Relaxed structures: CaMoO4

A uniaxial stress strained CaMoO4 along [001]. Positive strain is tensile. The atoms and the rest of the lattice relaxed, so that the only stress is the imposed one.

CaMoO4 (I41/a), relaxed in r2SCAN+rVV10 (VASP):
{"group": "I4_1/a", "origin": 2, "cell": {"a": 5.213, "c": 11.319}, "sites": [["Ca", "4a", 0, 0.25, 0.125], ["Mo", "4b", 0, 0.25, 0.625], ["O", "16f", 0.153, 0.4923, 0.7105]]}

CaMoO4 (I41/a), -1% uniaxial strain along [001], relaxed in r2SCAN (our DFT code):
{"group": "I4_1/a", "origin": 2, "cell": {"a": 5.238, "c": 11.269}, "sites": [["Ca", "4a", 0, 0.25, 0.125], ["Mo", "4b", 0, 0.25, 0.625], ["O", "16f", 0.1509, 0.4917, 0.7105]]}

CaMoO4 (I41/a), -1% uniaxial strain along [001], relaxed in PBEsol (our DFT code):
{"group": "I4_1/a", "origin": 2, "cell": {"a": 5.217, "c": 11.192}, "sites": [["Ca", "4a", 0, 0.25, 0.125], ["Mo", "4b", 0, 0.25, 0.625], ["O", "16f", 0.1524, 0.4922, 0.7113]]}

CaMoO4 (I41/a), -1% uniaxial strain along [001], relaxed in r2SCAN+rVV10 (VASP):
{"group": "I4_1/a", "origin": 2, "cell": {"a": 5.225, "c": 11.205}, "sites": [["Ca", "4a", 0, 0.25, 0.125], ["Mo", "4b", 0, 0.25, 0.625], ["O", "16f", 0.1537, 0.4914, 0.7112]]}

CaMoO4 (I41/a), -1% uniaxial strain along [001], relaxed in LDA (CP2K):
{"group": "I4_1/a", "origin": 2, "cell": {"a": 5.168, "c": 11.027}, "sites": [["Ca", "4a", 0, 0.25, 0.125], ["Mo", "4b", 0, 0.25, 0.625], ["O", "16f", 0.159, 0.4922, 0.7128]]}

CaMoO4 (I41/a), +1% uniaxial strain along [001], relaxed in r2SCAN (our DFT code):
{"group": "I4_1/a", "origin": 2, "cell": {"a": 5.214, "c": 11.496}, "sites": [["Ca", "4a", 0, 0.25, 0.125], ["Mo", "4b", 0, 0.25, 0.625], ["O", "16f", 0.1502, 0.4932, 0.709]]}

CaMoO4 (I41/a), +1% uniaxial strain along [001], relaxed in PBEsol (our DFT code):
{"group": "I4_1/a", "origin": 2, "cell": {"a": 5.193, "c": 11.418}, "sites": [["Ca", "4a", 0, 0.25, 0.125], ["Mo", "4b", 0, 0.25, 0.625], ["O", "16f", 0.1515, 0.4938, 0.7099]]}

CaMoO4 (I41/a), +1% uniaxial strain along [001], relaxed in r2SCAN+rVV10 (VASP):
{"group": "I4_1/a", "origin": 2, "cell": {"a": 5.201, "c": 11.432}, "sites": [["Ca", "4a", 0, 0.25, 0.125], ["Mo", "4b", 0, 0.25, 0.625], ["O", "16f", 0.1524, 0.4932, 0.7098]]}

CaMoO4 (I41/a), +1% uniaxial strain along [001], relaxed in LDA (CP2K):
{"group": "I4_1/a", "origin": 2, "cell": {"a": 5.145, "c": 11.249}, "sites": [["Ca", "4a", 0, 0.25, 0.125], ["Mo", "4b", 0, 0.25, 0.625], ["O", "16f", 0.1571, 0.4941, 0.7115]]}

CaMoO4 (I41/a), +2% uniaxial strain along [001], relaxed in r2SCAN (our DFT code):
{"group": "I4_1/a", "origin": 2, "cell": {"a": 5.203, "c": 11.61}, "sites": [["Ca", "4a", 0, 0.25, 0.125], ["Mo", "4b", 0, 0.25, 0.625], ["O", "16f", 0.15, 0.4939, 0.7083]]}

CaMoO4 (I41/a), +2% uniaxial strain along [001], relaxed in PBEsol (our DFT code):
{"group": "I4_1/a", "origin": 2, "cell": {"a": 5.181, "c": 11.531}, "sites": [["Ca", "4a", 0, 0.25, 0.125], ["Mo", "4b", 0, 0.25, 0.625], ["O", "16f", 0.1512, 0.4946, 0.7091]]}

CaMoO4 (I41/a), +2% uniaxial strain along [001], relaxed in r2SCAN+rVV10 (VASP):
{"group": "I4_1/a", "origin": 2, "cell": {"a": 5.19, "c": 11.545}, "sites": [["Ca", "4b", 0, 0.25, 0.625], ["Mo", "4a", 0, 0.25, 0.125], ["O", "16f", 0.1518, 0.4939, 0.2092]]}

CaMoO4 (I41/a), +2% uniaxial strain along [001], relaxed in LDA (CP2K):
{"group": "I4_1/a", "origin": 2, "cell": {"a": 5.134, "c": 11.361}, "sites": [["Ca", "4b", 0, 0.25, 0.625], ["Mo", "4a", 0, 0.25, 0.125], ["O", "16f", 0.1563, 0.4951, 0.2108]]}

CaMoO4 (I41/a), +2% uniaxial strain along [001], other dimensions held, relaxed in r2SCAN (our DFT code):
{"group": "I4_1/a", "origin": 2, "cell": {"a": 5.226, "c": 11.61}, "sites": [["Ca", "4a", 0, 0.25, 0.125], ["Mo", "4b", 0, 0.25, 0.625], ["O", "16f", 0.1489, 0.4934, 0.7083]]}

CaMoO4 (I41/a), +2% uniaxial strain along [001], other dimensions held, relaxed in PBEsol (our DFT code):
{"group": "I4_1/a", "origin": 2, "cell": {"a": 5.205, "c": 11.531}, "sites": [["Ca", "4a", 0, 0.25, 0.125], ["Mo", "4b", 0, 0.25, 0.625], ["O", "16f", 0.15, 0.4941, 0.7091]]}

CaMoO4 (I41/a), +2% uniaxial strain along [001], other dimensions held, relaxed in r2SCAN+rVV10 (VASP):
{"group": "I4_1/a", "origin": 2, "cell": {"a": 5.213, "c": 11.545}, "sites": [["Ca", "4a", 0, 0.25, 0.125], ["Mo", "4b", 0, 0.25, 0.625], ["O", "16f", 0.1508, 0.4935, 0.7091]]}

CaMoO4 (I41/a), +2% uniaxial strain along [001], other dimensions held, relaxed in LDA (CP2K):
{"group": "I4_1/a", "origin": 2, "cell": {"a": 5.157, "c": 11.361}, "sites": [["Ca", "4a", 0, 0.25, 0.125], ["Mo", "4b", 0, 0.25, 0.625], ["O", "16f", 0.1552, 0.4946, 0.7107]]}
